Tetragonal Ge3Sn2SeTe4 from first principles

This crystal was derived from Pb3Sn2SeTe4 (I4mm; itself made from Pb5SeTe4 by substitution) by replacing Pb by Ge.

Method
The geometry is from r2SCAN (our DFT code, 500 eV cutoff) under symmetry constraints. Values from the hybrid HSE06 (our DFT code) and PBEsol (our DFT code) follow a separate relaxation.

Computing times, on virtual CPUs of a shared AMD EPYC server
Method | k-points | One run
r2SCAN (our DFT code) | 8×8×8 | 3.4 min on 1 CPU
PBEsol (our DFT code) | 8×8×8 | 2 min on 1 CPU
TASK (VASP) | 8×8×8 | not given
r2SCAN+SOC (our DFT code) | 8×8×8 | 2.5 min on 4 CPUs
PBE0-1/3+SOC (our DFT code) | 4×4×4 | 4.3 min on 16 CPUs
HSE06 (our DFT code) | 8×8×8 | 1.7 min on 16 CPUs
One run is the wall time to compute the 10-atom cell from scratch, at fixed geometry with those k-points, plus any analysis of its bands, orbitals and charges, which differs between methods. Semilocal runs correct the energies, forces and stresses of PBE0-1/3+SOC (our DFT code) for a coarse k-mesh, and a single run's time leaves them out.

A machine-learned potential finds that this structure, once disturbed, distorts and gains at least 25 meV per atom. Spin-orbit coupling is left out of the properties listed below, though the crystal holds Te.

Structure
The crystal is tetragonal (I4mm). Its primitive cell in JSON:
{"lattice_angstrom": [[4.3245, 0.0, 0.0], [0.0, 0.0, -4.3245], [2.1623, 15.444, 2.1623]], "species": ["Se", "Sn", "Sn", "Te", "Te", "Te", "Te", "Ge", "Ge", "Ge"], "fractional": [[0.4998, 0.5002, 0.0003], [0.4112, 0.5888, 0.1777], [0.8017, 0.1983, 0.3965], [0.8976, 0.1024, 0.2048], [0.2913, 0.7087, 0.4174], [0.6926, 0.3074, 0.6147], [0.0948, 0.9052, 0.8105], [0.202, 0.798, 0.5961], [0.6028, 0.3972, 0.7944], [0.0062, 0.9938, 0.9875]]}

Stability
The polar vibrations of monochalcogenides of Ge, Sn or Pb are sensitive to the pseudopotential, the basis and, with a narrow gap or none, the k-mesh. Under one functional, two programs can differ on them by tens of cm⁻¹, and even on whether the cell is stable, so a difference between methods needn't come from the functional. At 0 K, r2SCAN finds it unstable, with imaginary vibration at the zone centre (down to 121i cm⁻¹).

Properties
Band gap (eV): r2SCAN gives 0.11, HSE06 gives 0.24, PBEsol gives 0.00
Formation energy (eV/atom): r2SCAN gives −0.092, HSE06 gives −0.108, PBEsol gives −0.152
Volume per atom (Å³): r2SCAN gives 28.88, HSE06 gives 28.60, PBEsol gives 27.39
Highest TO phonon at Γ (cm⁻¹): r2SCAN gives 182, PBEsol gives 165